Crystal record: Cr2HfZr2S8 (C2/m)

This crystal was derived from Mn2Zr3S8 (C2/m) by replacing 33.3% of the Zr by Hf in an ordered pattern, then replacing Mn by Cr.

Method
PBEsol: plane-wave DFT (GPAW), gave the structure
PET-OMat-S: machine-learned potential, relaxed for itself
r2SCAN: meta-GGA DFT (VASP), relaxed for itself

Computing times, on virtual CPUs of a shared Intel Xeon server
Method | k-points | One run
PBEsol (GPAW) | 5×5×5 | 3.8 min on 8 CPUs
OFR2 (VASP) | 5×5×5 | not given
r2SCAN (VASP) | 5×5×5 | not given
HSE06 (VASP) | 3×3×3 | not given
HSE03 (VASP) | 3×3×3 | not given
PET-OMat-S | n/a | under 1 s on 1 CPU
PBEsol+DMFT (w2dynamics) | 6×6×6 | not given
One run is the wall time to compute the 13-atom cell from scratch, at fixed geometry with those k-points, plus any analysis of its bands, orbitals and charges, which differs between methods. DMFT's k-points and times are for primitive cells, which can have fewer atoms, and one run covers its bands and all the iterations of its loop.

The formation energy's elemental references include the S8 molecule. The density of states is a broadened average over interpolated bands, and can be 20% or more from the value at the Fermi level itself. The spins were started parallel, and another order may lie lower.

Properties
Formation energy (eV/atom): PET-OMat-S gives −1.201
Spin moment per atom (μB): PBEsol gives 0.45, r2SCAN gives 0.61
Volume per atom (Å³): PBEsol gives 18.79, PET-OMat-S gives 20.40
Bulk modulus (GPa): PET-OMat-S gives 45
Density of states within 0.4 eV of E_F (states/eV per atom): PBEsol gives 0.37, r2SCAN gives 0.20

It has no band gap in PBEsol, and the states at the Fermi level are mainly Cr d and Zr d. Dynamical mean-field theory (PBEsol+DMFT in w2dynamics; U = 4.5 eV and J = 0.7 eV on Cr d; a static U of 3 eV on S p) describes the paramagnet at 600 K. Such results depend on U and J, and some true Mott insulators stay metals. The paramagnet is a bad metal, in which d electrons of Cr scatter too strongly to form quasiparticles, so it has no mass enhancement. It has unscreened d moments of up to 3.2 μB.

Stability
At 0 K, PET-OMat-S finds no imaginary vibration at the zone centre.

Structure
{"space_group": "C2/m (No. 12)", "abc_angstrom": [11.339, 7.056, 6.107], "angles": [90, 90.22, 90], "sites": [["S", "4i", 0.1357, 0, 0.3259], ["S", "4i", 0.6188, 0, 0.315], ["S", "8j", 0.361, 0.2571, 0.1634], ["Cr", "4i", 0.7395, 0, 0.0093], ["Hf", "2a", 0, 0, 0], ["Zr", "4h", 0, 0.2523, 0.5]]}